Computed properties of Ga2SbTe4 (I4/m)

This crystal was built from Ga2SbS4 (I4/m) by replacing S by Te.

How was it computed?
We optimised the atoms and lattice with plane-wave r2SCAN in our DFT code, keeping the symmetry. For comparison we relaxed it with the hybrid HSE06 (our DFT code), PBEsol (our DFT code) and the machine-learned potential PET-OMAD-S.

Computing times, on virtual CPUs of a shared AMD EPYC server
Method | k-points | One run
r2SCAN (our DFT code) | 8×8×8 | 89 s on 1 CPU
r2SCAN (VASP) | 8×8×8 | not given
PBEsol (our DFT code) | 8×8×8 | 70 s on 1 CPU
SCAN (VASP) | 8×8×8 | not given
HSE06 (our DFT code) | 7×7×7 | 50 s on 12 CPUs
PET-OMAD-S | n/a | under 1 s on 1 CPU
One run is the wall time to compute the 7-atom cell from scratch, at fixed geometry with those k-points, plus any analysis of its bands, orbitals and charges, which differs between methods.

A machine-learned potential finds that this structure, once disturbed, distorts and gains at least 7 meV per atom. HSE06 tends to make a metal's bands too wide and its moments too large, so a GGA is often nearer to measurement. The density of states is a broadened average over interpolated bands, and can be 20% or more from the value at the Fermi level itself.

What does the calculation predict?
Property | r2SCAN | HSE06 | PBEsol | PET-OMAD-S
Formation energy (eV/atom) | −0.197 | −0.190 | −0.123 | −0.138
Volume per atom (Å³) | 32.88 | 32.44 | 29.84 | 29.84
Bulk modulus (GPa) | n/a | 15 | 22 | 21
Density of states at E_F (states/eV per atom) | 0.72 | 0.65 | 0.68 | n/a
Shear modulus (GPa) | n/a | 11 | 13 | 17
Debye temperature from elasticity (K) | n/a | 143 | 155 | 175

It has no band gap in r2SCAN, and the states at the Fermi level are mainly Sb p and Te p. It has none in HSE06 either. GAM in the program VASP disagrees on the volume per atom, giving 38.22 Å³.

What is known of its stability?
At 0 K, r2SCAN finds it unstable, with imaginary vibration at the zone centre (down to 98i cm⁻¹).

Where are the atoms?
The crystal is tetragonal (I4/m). Its primitive cell in fractional coordinates:
a, b, c = 6.735, 6.735, 6.735 Å; α, β, γ = 104.88°, 104.88°, 119.1°
Te 0.1792 0.33 0.5092
Te 0.8208 0.67 0.4908
Te 0.67 0.1792 0.8491
Te 0.33 0.8208 0.1509
Ga 0.75 0.25 0.5
Ga 0.25 0.75 0.5
Sb 0 0 0